Ga3B3AsSb5 (Cm)

Ga3B3AsSb5 was derived from Ga3Al3AsSb5 (Cm; itself made from GaAlSb2 by substitution) by replacing Al by B.

We optimised the atoms and lattice with plane-wave LDA in our DFT code, keeping the symmetry. We then ran the hybrid HSE06 (VASP) and r2SCAN (VASP) on the result. For comparison we relaxed it with the machine-learned potential PET-OMat-S.

Computing times, on virtual CPUs of a shared Intel Xeon (Granite Rapids) server
Method | k-points | One run
LDA (our DFT code) | 6×4×3 | 3.2 min on 2 CPUs
r2SCAN (VASP) | 6×4×3 | not given
HSE06 (VASP) | 3×2×2 | not given
PET-OMat-S | n/a | under 1 s on 1 CPU
One run is the wall time to compute the 12-atom cell from scratch, at fixed geometry with those k-points, plus any analysis of its bands, orbitals and charges, which differs between methods.

The HSE06 k-mesh misses a band edge, which was reached by a step of 0.33 eV along the LDA bands.

The crystal is monoclinic (Cm). Its primitive cell in extended XYZ format, in Å:
12
Lattice="0 3.9089 0 2.3238 0 -6.4604 -10.2115 -1.9545 0.0962" pbc="T T T"
B -5.247 0 -4.231
B 2.233 0 -6.373
B -2.646 1.954 -2.114
Ga -1.353 0 -5.297
Ga -6.466 1.954 -0.969
Ga 1.12 1.954 -3.347
As 0.94 0 -4.735
Sb -3.06 0 -3.351
Sb -4.028 1.954 -0.355
Sb -5.756 1.954 -5.439
Sb -6.685 0 -2.513
Sb -0.479 1.954 -1.219

Property | Method and value
Band gap (eV) | LDA gives 0.03, HSE06 gives 0.72, r2SCAN gives 0.23
Formation energy (eV/atom) | LDA gives 0.231, PET-OMat-S gives 0.227
Volume per atom (Å³) | LDA gives 21.42, PET-OMat-S gives 22.93
Bulk modulus (GPa) | PET-OMat-S gives 64

The LDA gap is so narrow that the bands may be crossed or inverted.

At 0 K, PET-OMat-S finds no imaginary vibration in a supercell of 24 atoms. In LDA it is unstable against its elements.